Relaxed structures: BiSb3S3Te3

Hydrostatic pressure was applied to BiSb3S3Te3. The atoms and the lattice relaxed at each pressure.

BiSb3S3Te3 (Imm2), unstable to distortion according to a learned potential, relaxed in PBEsol (VASP):
{"group": "Imm2", "cell": {"a": 3.784, "b": 5.773, "c": 24.544}, "sites": [["Bi", "2b", 0, 0.5, 0.9036], ["S", "2a", 0, 0, 0.1173], ["S", "2a", 0, 0, 0.7013], ["S", "2a", 0, 0, 0.8704], ["Sb", "2b", 0, 0.5, 0.1138], ["Sb", "2b", 0, 0.5, 0.2946], ["Sb", "2b", 0, 0.5, 0.6947], ["Te", "2a", 0, 0, 0.2951], ["Te", "2a", 0, 0, 0.5174], ["Te", "2b", 0, 0.5, 0.4918]]}

BiSb3S3Te3 (Imm2), at 2 GPa, relaxed in r2SCAN (VASP):
{"group": "Imm2", "cell": {"a": 3.81, "b": 5.74, "c": 24.693}, "sites": [["Bi", "2b", 0, 0.5, 0.9036], ["S", "2a", 0, 0, 0.119], ["S", "2a", 0, 0, 0.7017], ["S", "2a", 0, 0, 0.8681], ["Sb", "2b", 0, 0.5, 0.1128], ["Sb", "2b", 0, 0.5, 0.294], ["Sb", "2b", 0, 0.5, 0.6955], ["Te", "2a", 0, 0, 0.2943], ["Te", "2a", 0, 0, 0.519], ["Te", "2b", 0, 0.5, 0.4921]]}

BiSb3S3Te3 (Imm2), at 2 GPa, relaxed in PBEsol (VASP):
{"group": "Imm2", "cell": {"a": 3.712, "b": 5.737, "c": 24.269}, "sites": [["Bi", "2b", 0, 0.5, 0.904], ["S", "2a", 0, 0, 0.1147], ["S", "2a", 0, 0, 0.7021], ["S", "2a", 0, 0, 0.8728], ["Sb", "2b", 0, 0.5, 0.1135], ["Sb", "2b", 0, 0.5, 0.2952], ["Sb", "2b", 0, 0.5, 0.6939], ["Te", "2a", 0, 0, 0.295], ["Te", "2a", 0, 0, 0.516], ["Te", "2b", 0, 0.5, 0.4927]]}

BiSb3S3Te3 (Imm2), at 4 GPa, relaxed in r2SCAN (VASP):
{"group": "Imm2", "cell": {"a": 3.743, "b": 5.71, "c": 24.43}, "sites": [["Bi", "2b", 0, 0.5, 0.9042], ["S", "2a", 0, 0, 0.1171], ["S", "2a", 0, 0, 0.7022], ["S", "2a", 0, 0, 0.87], ["Sb", "2b", 0, 0.5, 0.1126], ["Sb", "2b", 0, 0.5, 0.2944], ["Sb", "2b", 0, 0.5, 0.695], ["Te", "2a", 0, 0, 0.2945], ["Te", "2a", 0, 0, 0.5174], ["Te", "2b", 0, 0.5, 0.4927]]}

BiSb3S3Te3 (Imm2), at 4 GPa, relaxed in PBEsol (VASP):
{"group": "Imm2", "cell": {"a": 3.657, "b": 5.699, "c": 24.049}, "sites": [["Bi", "2b", 0, 0.5, 0.9041], ["S", "2a", 0, 0, 0.1127], ["S", "2a", 0, 0, 0.7029], ["S", "2a", 0, 0, 0.8746], ["Sb", "2b", 0, 0.5, 0.1134], ["Sb", "2b", 0, 0.5, 0.2958], ["Sb", "2b", 0, 0.5, 0.6932], ["Te", "2a", 0, 0, 0.2948], ["Te", "2a", 0, 0, 0.5154], ["Te", "2b", 0, 0.5, 0.4932]]}

BiSb3S3Te3 (Imm2), at 6 GPa, relaxed in r2SCAN (VASP):
{"group": "Imm2", "cell": {"a": 3.687, "b": 5.681, "c": 24.22}, "sites": [["Bi", "2b", 0, 0.5, 0.9044], ["S", "2a", 0, 0, 0.1156], ["S", "2a", 0, 0, 0.7026], ["S", "2a", 0, 0, 0.8716], ["Sb", "2b", 0, 0.5, 0.1125], ["Sb", "2b", 0, 0.5, 0.2948], ["Sb", "2b", 0, 0.5, 0.6945], ["Te", "2a", 0, 0, 0.2946], ["Te", "2a", 0, 0, 0.5163], ["Te", "2b", 0, 0.5, 0.4932]]}

BiSb3S3Te3 (Imm2), at 6 GPa, relaxed in PBEsol (VASP):
{"group": "Imm2", "cell": {"a": 3.61, "b": 5.663, "c": 23.868}, "sites": [["Bi", "2b", 0, 0.5, 0.9041], ["S", "2a", 0, 0, 0.111], ["S", "2a", 0, 0, 0.7035], ["S", "2a", 0, 0, 0.8762], ["Sb", "2b", 0, 0.5, 0.1134], ["Sb", "2b", 0, 0.5, 0.2962], ["Sb", "2b", 0, 0.5, 0.6926], ["Te", "2a", 0, 0, 0.2946], ["Te", "2a", 0, 0, 0.515], ["Te", "2b", 0, 0.5, 0.4935]]}
